Relaxed structures: Hf3CoPd2Ge3

Films of Hf3CoPd2Ge3 with (010) faces were cut to different thicknesses. Each has the bulk's composition, and bare surfaces. Indices refer to the conventional cell of the ordered crystal (Amm2). On the hexagonal axes of the simpler crystal in which Co and Pd aren't told apart, (010) is of the type {10-10}. The in-plane lattice was held at the bulk's, and all atoms relaxed.

The (010) surface of Hf3CoPd2Ge3 (Amm2), 5.9 Å film, relaxed in PBE:
9
Lattice="3.8628 0 0 0 6.539 0 0 0 17.9608" pbc="T T F"
Hf 0 4.661 6.807
Ge 1.931 0.015 6.941
Pd 1.931 2.571 7.435
Hf 0 0.377 8.98
Ge 0 3.134 8.98
Co 1.931 4.881 8.98
Pd 1.931 2.571 10.525
Ge 1.931 0.015 11.02
Hf 0 4.661 11.154

The (010) surface of Hf3CoPd2Ge3 (Amm2), 11.8 Å film, relaxed in PBE:
18
Lattice="3.8628 0 0 0 6.539 0 0 0 23.8514" pbc="T T F"
Ge 1.931 0.04 6.803
Hf 0 4.662 6.809
Pd 1.931 2.492 7.622
Hf 0 0.468 8.831
Co 1.931 4.933 8.787
Ge 0 3.356 9.112
Pd 1.931 2.458 10.571
Ge 1.931 6.427 10.758
Hf 0 4.588 11.537
Hf 0 1.318 12.315
Ge 1.931 3.158 13.093
Pd 1.931 5.728 13.28
Ge 0 0.087 14.739
Hf 0 3.738 15.02
Co 1.931 1.664 15.064
Pd 1.931 5.762 16.229
Hf 0 1.393 17.042
Ge 1.931 3.31 17.049

The (010) surface of Hf3CoPd2Ge3 (Amm2), 17.7 Å film, relaxed in PBE:
27
Lattice="3.8628 0 0 0 6.539 0 0 0 29.7421" pbc="T T F"
Ge 1.931 0.045 6.798
Hf 0 4.668 6.798
Pd 1.931 2.495 7.614
Hf 0 0.473 8.831
Co 1.931 4.939 8.779
Ge 0 3.366 9.105
Pd 1.931 2.448 10.538
Ge 1.931 6.44 10.773
Hf 0 4.61 11.508
Hf 0 1.297 12.371
Ge 1.931 3.189 12.991
Pd 1.931 5.747 13.353
Ge 0 0.178 14.871
Co 1.931 1.666 14.871
Hf 0 3.727 14.871
Pd 1.931 5.747 16.389
Ge 1.931 3.189 16.751
Hf 0 1.297 17.371
Hf 0 4.61 18.234
Ge 1.931 6.44 18.969
Pd 1.931 2.448 19.204
Ge 0 3.366 20.638
Hf 0 0.473 20.911
Co 1.931 4.939 20.963
Pd 1.931 2.495 22.128
Ge 1.931 0.045 22.944
Hf 0 4.668 22.944
